Hf2VNi7 (P-1)

The starting structure is that of Hf3Ni7 (P-1), with the Hf on one of its sites replaced by V.

VASP relaxed the atoms and the lattice in PBE, with PBE PAW potentials (V_pv, Ni_pv, Hf_pv), a 520 eV cutoff, Gaussian smearing of 0.1 eV and 5×5×4 k-points along the computed cell's own vectors. The spins are collinear and spin–orbit coupling is left out, so no moment has an orbital part. An atom's moment is the part within a sphere round it, so the atoms' moments needn't add up to the cell's.

Computing times, on virtual CPUs of a shared Intel Xeon server
Method | k-points | Work | Runs | Total CPU time
PBE (VASP) | 5×5×4 | 1 cell of 20 atoms, relaxed | 2 | 4.7 h
A total includes any relaxation, mostly from another method's geometry, and further runs for band edges, spin states, other properties or references, whose cells and meshes can differ.

The PBE formation energy is against the pure elements, each relaxed by the same method, and has no fitted corrections. In a test on known compounds, such values lay typically 0.05 eV per atom from measured enthalpies, and over 0.18 in one case of ten. It doesn't show whether the crystal is stable against other compounds.

Net spin moment of the 20-atom cell: PBE gives 0.00 μB
Formation energy: PBE gives −0.394 eV/atom
Volume: PBE gives 12.81 Å³ per atom

In PBE the state given has no atom with a moment of 0.1 μB or more, and no gap or one of under 0.1 eV. Its spins started with sizes of 2.5 μB on V and 1.5 μB on Ni. The crystal was relaxed from a start with parallel spins. No antiparallel start was tried, and one might keep its moments. The relaxation kept the symmetry of the atoms and their starting spins. Any distortions of under 0.02 Å were then averaged out.

The crystal is triclinic, P-1 (No. 2), with a = 6.410 Å, b = 6.502 Å, c = 7.423 Å, α = 102.7°, β = 104.4°, γ = 113.6°. These and the sites are of the conventional cell, and the computed one has 20 atoms.

Element | Site | Position | Spin moment in PBE (μB)
V | 2i | 0.1087, 0.4553, 0.2294 | 0.00
Ni | 1h | 1/2, 1/2, 1/2 | 0.00
Ni | 1a | 0, 0, 0 | 0.00
Ni | 2i | 0.7789, 0.0948, 0.2232 | 0.00
Ni | 2i | 0.6230, 0.1858, 0.4739 | 0.00
Ni | 2i | 0.4393, 0.2949, 0.7397 | 0.00
Ni | 2i | 0.1700, 0.3856, 0.9212 | 0.00
Ni | 2i | 0.1091, 0.4010, 0.5678 | 0.00
Ni | 2i | 0.2659, 0.8137, 0.1027 | 0.00
Hf | 2i | 0.4845, 0.2698, 0.1240 | 0.00
Hf | 2i | 0.1485, 0.0252, 0.3697 | 0.00